Relaxed structures: Ge3N4

A uniaxial stress strained Ge3N4 along [1-100]. Positive strain is tensile. The atoms and the rest of the lattice relaxed, so that the only stress is the imposed one.

Ge3N4 (P31c), -0.75% uniaxial strain along [1-100], relaxed in PBEsol (VASP):
{"group": "Cc", "cell": {"a": 8.244, "b": 14.138, "c": 5.956, "beta": 90.08}, "sites": [["Ge", "4a", 0.0308, 0.4594, 0.1959], ["Ge", "4a", 0.1721, 0.2553, 0.194], ["Ge", "4a", 0.2108, 0.0422, 0.9913], ["Ge", "4a", 0.2966, 0.2137, 0.694], ["Ge", "4a", 0.3312, 0.416, 0.4911], ["Ge", "4a", 0.4586, 0.3728, 0.9917], ["N", "4a", 0.0005, 0.0001, 0.4928], ["N", "4a", 0.135, 0.4777, 0.4676], ["N", "4a", 0.1494, 0.1938, 0.4663], ["N", "4a", 0.2153, 0.1717, 0.9656], ["N", "4a", 0.3191, 0.0012, 0.7383], ["N", "4a", 0.3377, 0.3414, 0.2373], ["N", "4a", 0.3434, 0.3399, 0.7379], ["N", "4a", 0.4995, 0.1664, 0.6322]]}

Ge3N4 (P31c), -1.5% uniaxial strain along [1-100], relaxed in PBEsol (VASP):
{"group": "Cc", "cell": {"a": 8.267, "b": 14.032, "c": 5.966, "beta": 90.18}, "sites": [["Ge", "4a", 0.0309, 0.4603, 0.1975], ["Ge", "4a", 0.1715, 0.2554, 0.1933], ["Ge", "4a", 0.211, 0.0417, 0.9911], ["Ge", "4a", 0.2963, 0.2134, 0.6935], ["Ge", "4a", 0.3318, 0.416, 0.4906], ["Ge", "4a", 0.4585, 0.3722, 0.9918], ["N", "4a", 0.0011, 0.0002, 0.4929], ["N", "4a", 0.1354, 0.4775, 0.4688], ["N", "4a", 0.1494, 0.194, 0.466], ["N", "4a", 0.2145, 0.1718, 0.9643], ["N", "4a", 0.3195, 0.0003, 0.7393], ["N", "4a", 0.3376, 0.3411, 0.2368], ["N", "4a", 0.3437, 0.3401, 0.7379], ["N", "4a", 0.4989, 0.1661, 0.6324]]}

Ge3N4 (P31c), -2.25% uniaxial strain along [1-100], relaxed in PBEsol (VASP):
{"group": "Cc", "cell": {"a": 8.286, "b": 13.925, "c": 5.976, "beta": 90.25}, "sites": [["Ge", "4a", 0.0311, 0.4611, 0.1987], ["Ge", "4a", 0.1711, 0.2554, 0.1926], ["Ge", "4a", 0.2112, 0.0411, 0.9909], ["Ge", "4a", 0.2962, 0.213, 0.6929], ["Ge", "4a", 0.3323, 0.416, 0.4905], ["Ge", "4a", 0.4583, 0.3716, 0.9922], ["N", "4a", 0.0016, 0.0002, 0.4933], ["N", "4a", 0.1357, 0.4772, 0.4696], ["N", "4a", 0.1493, 0.1941, 0.4656], ["N", "4a", 0.2141, 0.1718, 0.9631], ["N", "4a", 0.3199, 0.0004, 0.2399], ["N", "4a", 0.3377, 0.3408, 0.2368], ["N", "4a", 0.343, 0.3404, 0.7387], ["N", "4a", 0.4986, 0.1659, 0.6314]]}

Ge3N4 (P31c), -2.25% uniaxial strain along [1-100], other dimensions held, relaxed in PBEsol (VASP):
{"group": "Cc", "cell": {"a": 8.224, "b": 13.925, "c": 5.947, "beta": 90.0}, "sites": [["Ge", "4a", 0.0421, 0.1281, 0.9922], ["Ge", "4a", 0.1679, 0.0844, 0.4912], ["Ge", "4a", 0.2041, 0.2868, 0.6923], ["Ge", "4a", 0.2886, 0.4588, 0.9921], ["Ge", "4a", 0.3286, 0.2448, 0.1923], ["Ge", "4a", 0.4687, 0.0394, 0.1972], ["N", "4a", 0.001, 0.334, 0.6288], ["N", "4a", 0.1588, 0.1596, 0.7399], ["N", "4a", 0.1611, 0.16, 0.2385], ["N", "4a", 0.1795, 0.4988, 0.2411], ["N", "4a", 0.286, 0.3285, 0.9631], ["N", "4a", 0.3508, 0.3061, 0.4651], ["N", "4a", 0.3641, 0.0227, 0.4679], ["N", "4a", 0.4987, 0.4998, 0.4943]]}
